Relaxed structures: Pd5Cu4

Films of Pd5Cu4 with (101) faces were cut to different thicknesses. Each has the bulk's composition, and bare surfaces. Indices refer to the conventional cell of the ordered crystal (I4/mmm). On the cubic axes of the simpler crystal in which Cu and Pd aren't told apart, (101) is of the type {311}. The in-plane lattice was held at the bulk's, and all atoms relaxed.

The (101) surface of Pd5Cu4 (I4/mmm), 6.7 Å film, relaxed in r2SCAN:
18
Lattice="6.028 0.005 0 -0.57 6.001 0 0 0 18.5836" pbc="T T F"
Cu 1.233 0.756 6.74
Pd 3.074 2.69 6.657
Cu 4.823 4.706 6.74
Pd 0.577 3.083 7.477
Pd 2.444 5.138 7.477
Pd 4.864 1.062 7.589
Cu 2.486 1.361 8.814
Cu 4.341 3.401 8.814
Pd 0.065 5.424 8.827
Cu 0.094 1.777 9.769
Pd 1.946 3.715 9.756
Cu 3.698 5.743 9.769
Pd 3.744 2.08 10.994
Pd 2.004 0.055 11.107
Pd 5.594 4.006 11.107
Cu 1.347 2.381 11.844
Cu 3.216 4.438 11.844
Pd 5.535 0.453 11.927

The (101) surface of Pd5Cu4 (I4/mmm), 6.7 Å film, relaxed in PBEsol:
18
Lattice="5.9752 0.0001 0 -0.5699 5.9479 0 0 0 18.5836" pbc="T T F"
Cu 1.234 0.733 6.726
Pd 3.055 2.653 6.651
Cu 4.793 4.65 6.726
Pd 0.588 3.043 7.496
Pd 2.432 5.073 7.496
Pd 4.828 1.042 7.592
Cu 2.467 1.351 8.806
Cu 4.296 3.364 8.806
Pd 0.066 5.37 8.815
Cu 0.089 1.757 9.778
Pd 1.919 3.686 9.769
Cu 3.665 5.692 9.778
Pd 3.702 2.066 10.991
Pd 1.968 0.065 11.088
Pd 5.528 3.983 11.088
Pd 5.475 0.454 11.933
Cu 1.322 2.374 11.858
Cu 3.168 4.406 11.858

The (101) surface of Pd5Cu4 (I4/mmm), 10.1 Å film, relaxed in r2SCAN:
27
Lattice="6.028 0.005 0 -0.57 6.001 0 0 0 21.9376" pbc="T T F"
Pd 3.094 2.671 6.556
Cu 1.254 0.742 6.682
Cu 4.839 4.686 6.682
Pd 0.613 3.054 7.523
Pd 2.476 5.105 7.523
Pd 4.867 1.06 7.619
Cu 2.491 1.403 8.741
Cu 4.298 3.393 8.741
Pd 0.069 5.421 8.744
Cu 0.114 1.756 9.838
Pd 1.944 3.716 9.847
Cu 3.721 5.725 9.838
Pd 1.951 0.136 10.969
Pd 3.73 2.094 10.969
Pd 5.508 4.051 10.969
Pd 5.515 0.471 12.091
Cu 1.317 2.426 12.1
Cu 3.168 4.463 12.1
Cu 3.161 0.795 13.197
Cu 4.969 2.784 13.197
Pd 0.793 4.762 13.194
Pd 2.593 3.127 14.318
Pd 0.819 1.128 14.415
Pd 4.413 5.083 14.415
Cu 0.177 3.44 15.256
Cu 2.051 5.502 15.256
Pd 4.365 1.516 15.382

The (101) surface of Pd5Cu4 (I4/mmm), 10.1 Å film, relaxed in PBEsol:
27
Lattice="5.9752 0.0001 0 -0.5699 5.9479 0 0 0 21.9376" pbc="T T F"
Pd 3.078 2.633 6.573
Cu 1.258 0.717 6.682
Cu 4.812 4.628 6.682
Pd 0.623 3.015 7.537
Pd 2.464 5.04 7.537
Pd 4.837 1.035 7.621
Cu 2.478 1.379 8.748
Cu 4.269 3.35 8.748
Pd 0.075 5.362 8.747
Cu 0.111 1.734 9.841
Pd 1.925 3.68 9.847
Cu 3.69 5.672 9.841
Pd 1.928 0.127 10.969
Pd 3.695 2.072 10.969
Pd 5.462 4.016 10.969
Pd 5.465 0.463 12.09
Cu 1.304 2.41 12.097
Cu 3.131 4.42 12.097
Cu 3.121 0.794 13.189
Cu 4.913 2.765 13.189
Pd 0.77 4.73 13.19
Pd 2.554 3.109 14.316
Pd 0.792 1.129 14.401
Pd 4.357 5.052 14.401
Cu 0.158 3.427 15.256
Cu 2.009 5.464 15.256
Pd 4.313 1.511 15.365

The (101) surface of Pd5Cu4 (I4/mmm), 13.4 Å film, relaxed in r2SCAN:
36
Lattice="6.028 0.005 0 -0.57 6.001 0 0 0 25.2916" pbc="T T F"
Pd 3.078 2.686 6.579
Cu 1.238 0.759 6.696
Cu 4.82 4.701 6.696
Pd 0.591 3.075 7.503
Pd 2.453 5.125 7.503
Pd 4.854 1.072 7.613
Cu 2.483 1.405 8.76
Cu 4.296 3.4 8.76
Pd 0.055 5.433 8.762
Cu 0.105 1.777 9.814
Pd 1.933 3.726 9.817
Cu 3.699 5.732 9.814
Pd 1.949 0.131 10.996
Pd 3.713 2.109 10.992
Pd 5.513 4.053 10.996
Pd 5.506 0.479 12.032
Cu 1.318 2.452 12.055
Cu 3.142 4.46 12.055
Cu 3.168 0.771 13.236
Cu 4.993 2.779 13.236
Pd 0.804 4.752 13.26
Pd 0.797 1.178 14.295
Pd 2.597 3.123 14.299
Pd 4.361 5.1 14.295
Pd 4.377 1.505 15.475
Cu 0.177 3.45 15.477
Cu 2.041 5.5 15.477
Cu 2.014 1.831 16.531
Cu 3.827 3.826 16.531
Pd -0.343 5.795 16.53
Pd 1.456 4.159 17.679
Pd 3.857 0.107 17.789
Pd 5.72 2.156 17.789
Cu 1.49 0.53 18.595
Cu 5.072 4.472 18.595
Pd 3.233 2.545 18.713

The (101) surface of Pd5Cu4 (I4/mmm), 13.4 Å film, relaxed in PBEsol:
36
Lattice="5.9752 0.0001 0 -0.5699 5.9479 0 0 0 25.2916" pbc="T T F"
Pd 3.071 2.639 6.597
Cu 1.251 0.724 6.7
Cu 4.804 4.634 6.7
Pd 0.612 3.025 7.524
Pd 2.452 5.05 7.524
Pd 4.833 1.038 7.623
Cu 2.478 1.374 8.769
Cu 4.274 3.35 8.769
Pd 0.073 5.364 8.766
Cu 0.112 1.744 9.825
Pd 1.923 3.683 9.826
Cu 3.68 5.671 9.825
Pd 1.934 0.117 10.997
Pd 3.688 2.078 10.994
Pd 5.473 4.012 10.997
Pd 5.465 0.463 12.041
Cu 1.311 2.425 12.061
Cu 3.116 4.411 12.061
Cu 3.135 0.768 13.23
Cu 4.939 2.754 13.23
Pd 0.785 4.716 13.25
Pd 0.777 1.168 14.295
Pd 2.562 3.101 14.298
Pd 4.317 5.063 14.295
Pd 4.328 1.497 15.465
Cu 0.164 3.435 15.466
Cu 2.001 5.457 15.466
Cu 1.977 1.83 16.523
Cu 3.772 3.806 16.523
Pd -0.367 5.764 16.525
Pd 1.418 4.142 17.669
Pd 3.799 0.13 17.768
Pd 5.639 2.154 17.768
Cu 1.447 0.546 18.592
Cu 5 4.455 18.592
Pd 3.18 2.54 18.694
